Orthorhombic ErCr5Si3 from first principles

The starting structure is that of LaCo5P3 (Cmcm), with La replaced by Er, Co replaced by Cr, and P replaced by Si.

Method
VASP relaxed the atoms and the lattice in PBE, with PBE PAW potentials (Si, Cr_pv, Er_3), a 520 eV cutoff, Gaussian smearing of 0.1 eV and 7×7×3 k-points along the computed cell's own vectors. The spins are collinear and spin–orbit coupling is left out, so no moment has an orbital part. An atom's moment is the part within a sphere round it, so the atoms' moments needn't add up to the cell's. In a test, such moments on V to Ni lay typically 0.2 to 0.4 μB from measured ordered moments. In a test, a search of spin orders like the one below ended with antiparallel spins for three in four known antiferromagnets, and with parallel ones for seven in eight ferromagnets.

Computing times, on virtual CPUs of a shared Intel Xeon server
Method | k-points | Work | Runs | Total CPU time
PBE (VASP) | 7×7×3 | 1 cell of 18 atoms, relaxed | 4 | 3.6 h
A total includes any relaxation, mostly from another method's geometry, and further runs for band edges, spin states, other properties or references, whose cells and meshes can differ.

The 4f electrons of Er are frozen in the core, as in Er³⁺, so no computed moment includes theirs. By Hund's rules the free ion has 9 μB, from spin and orbit together, and a crystal's field can lower that. The PBE formation energy is against the pure elements, each relaxed by the same method, and has no fitted corrections. In a test on known compounds, such values lay typically 0.05 eV per atom from measured enthalpies, and over 0.18 in one case of ten. It doesn't show whether the crystal is stable against other compounds.

Results
Net spin moment of the 18-atom cell, without the 4f electrons of Er: PBE gives 1.77 μB
Formation energy: PBE gives −0.253 eV/atom
Volume: PBE gives 14.27 Å³ per atom

In PBE the state given has parallel spins, and no gap or one of under 0.1 eV. Its spins started with sizes of 3 μB on Cr. The crystal was first relaxed from a start with parallel spins, and one other pattern of signs was then tried at that geometry. The first state is the one given. The other had antiparallel spins that cancel, and lay within 1 meV per atom of Cr of it, above or below. So small a difference leaves the true order open. The relaxation kept the symmetry of the atoms and their starting spins. Any distortions of under 0.02 Å were then averaged out.

Structure
The crystal is orthorhombic (Cmcm). Its 18-atom cell in POSCAR format:
ErCr5Si3
1.0
2.0275 -5.7265 0
2.0275 5.7265 0
0 0 11.0578
Si Cr Er
6 10 2
Direct
0.65 0.35 0.25
0.35 0.65 0.75
0.1 0.9 0.572
0.9 0.1 0.428
0.9 0.1 0.072
0.1 0.9 0.928
0.0978 0.9022 0.1468
0.0978 0.9022 0.3532
0.6961 0.3039 0.4621
0.3039 0.6961 0.5379
0.3039 0.6961 0.9621
0.6961 0.3039 0.0379
0.5 0.5 0.5
0.5 0.5 0
0.9022 0.0978 0.6468
0.9022 0.0978 0.8532
0.3567 0.6433 0.25
0.6433 0.3567 0.75

Spin moments in μB, without the 4f electrons of Er, in the same order of atoms:
PBE: 0.00 0.00 −0.01 −0.01 −0.01 −0.01 0.01 0.01 −0.10 −0.10 −0.10 −0.10 1.01 1.01 0.01 0.01 0.00 0.00